Cs2ZnCl5 (P4/mmm)

Cs2ZnCl5 was modelled from Cs2ZnF5 (P4/mmm) by replacing F by Cl.

How was it computed?
The geometry is from r2SCAN (VASP, 520 eV cutoff) under symmetry constraints. Values from PBEsol (VASP) and the machine-learned potential SevenNet-l3i5 follow a separate relaxation.

Computing times, on virtual CPUs of a shared Intel Xeon server
Method | k-points | One run
r2SCAN (VASP) | 6×6×9 | not given
r2SCAN (GPAW) | 6×6×9 | 3.7 min on 8 CPUs
PBEsol (VASP) | 6×6×9 | not given
TM (VASP) | 6×6×9 | not given
SevenNet-l3i5 | n/a | under 1 s on 1 CPU
One run is the wall time to compute the 8-atom cell from scratch, at fixed geometry with those k-points, plus any analysis of its bands, orbitals and charges, which differs between methods.

A machine-learned potential finds that this structure, once disturbed, distorts and gains at least 111 meV per atom. The density of states is a broadened average over interpolated bands, and can be 20% or more from the value at the Fermi level itself.

Where are the atoms?
The crystal is tetragonal (P4/mmm). Its primitive cell in POSCAR format:
Cs2ZnCl5
1.0
-7.0437 0 0
0 -7.0437 0
0 0 5.2196
Cl Zn Cs
5 1 2
Direct
0 0 0.5
0.2381 0.2381 0
0.7619 0.7619 0
0.7619 0.2381 0
0.2381 0.7619 0
0 0 0
0 0.5 0.5
0.5 0 0.5

What is known of its stability?
At 0 K, SevenNet-l3i5 finds no imaginary vibration in a supercell of 64 atoms.

What does the calculation predict?
Method | Formation energy (eV/atom) | Volume per atom (Å³) | Bulk modulus (GPa) | Density of states within 0.4 eV of E_F (states/eV per atom)
r2SCAN | −1.581 | 32.37 | n/a | 1.19
PBEsol | −1.401 | 30.69 | n/a | 1.07
SevenNet-l3i5 | −1.410 | 35.40 | 10 | n/a

It has no band gap in r2SCAN, and the states at the Fermi level are mainly Cl p. Local-orbital LDA in the program SIESTA disagrees on the volume per atom, giving 27.90 Å³. The hybrid HSE06 in the program VASP has no result, as it failed a test of convergence.